Relaxed structures: Cu2InMnSe4

In Cu2InMnSe4, every Mn atom was replaced by Fe or Co. Each began in the structure of Cu2InMnSe4, and the atoms and the lattice relaxed within its symmetry.

Cu2InMnSe4 (I-42m), spin-polarized, relaxed in r2SCAN+rVV10:
{"group": "I-42m", "cell": {"a": 5.704, "c": 11.327}, "sites": [["Cu", "4d", 0, 0.5, 0.25], ["In", "2b", 0, 0, 0.5], ["Mn", "2a", 0, 0, 0], ["Se", "8i", 0.2406, 0.2406, 0.8639]]}

Cu2InMnSe4 (I-42m), spin-polarized, relaxed in HSE06:
{"group": "I-42m", "cell": {"a": 5.763, "c": 11.5}, "sites": [["Cu", "4d", 0, 0.5, 0.25], ["In", "2b", 0, 0, 0.5], ["Mn", "2a", 0, 0, 0], ["Se", "8i", 0.2441, 0.2441, 0.8651]]}

Cu2InMnSe4 (I-42m), spin-polarized, relaxed in HSE12:
{"group": "I-42m", "cell": {"a": 5.792, "c": 11.372}, "sites": [["Cu", "4d", 0, 0.5, 0.25], ["In", "2b", 0, 0, 0.5], ["Mn", "2a", 0, 0, 0], ["Se", "8i", 0.2452, 0.2452, 0.8648]]}

Cu2InFeSe4 (I-42m), spin-polarized, relaxed in HSE06:
{"group": "I-42m", "cell": {"a": 5.729, "c": 11.391}, "sites": [["Cu", "4d", 0, 0.5, 0.25], ["Fe", "2a", 0, 0, 0], ["In", "2b", 0, 0, 0.5], ["Se", "8i", 0.2361, 0.2361, 0.869]]}

Cu2InCoSe4 (I-42m), spin-polarized, relaxed in PBEsol:
{"group": "I-42m", "cell": {"a": 5.611, "c": 10.952}, "sites": [["Co", "2a", 0, 0, 0], ["Cu", "4d", 0, 0.5, 0.25], ["In", "2b", 0, 0, 0.5], ["Se", "8i", 0.2255, 0.2255, 0.8673]]}

Cu2InCoSe4 (I-42m), spin-polarized, relaxed in r2SCAN+rVV10:
{"group": "I-42m", "cell": {"a": 5.616, "c": 11.209}, "sites": [["Co", "2a", 0, 0, 0], ["Cu", "4d", 0, 0.5, 0.25], ["In", "2b", 0, 0, 0.5], ["Se", "8i", 0.2314, 0.2314, 0.8674]]}

Cu2InCoSe4 (I-42m), spin-polarized, relaxed in HSE06:
{"group": "I-42m", "cell": {"a": 5.638, "c": 11.629}, "sites": [["Co", "2a", 0, 0, 0], ["Cu", "4d", 0, 0.5, 0.25], ["In", "2b", 0, 0, 0.5], ["Se", "8i", 0.2368, 0.2368, 0.8687]]}

Cu2InCoSe4 (I-42m), spin-polarized, relaxed in HSE12:
{"group": "I-42m", "cell": {"a": 5.62, "c": 11.724}, "sites": [["Co", "2a", 0, 0, 0], ["Cu", "4d", 0, 0.5, 0.25], ["In", "2b", 0, 0, 0.5], ["Se", "8i", 0.2382, 0.2382, 0.869]]}
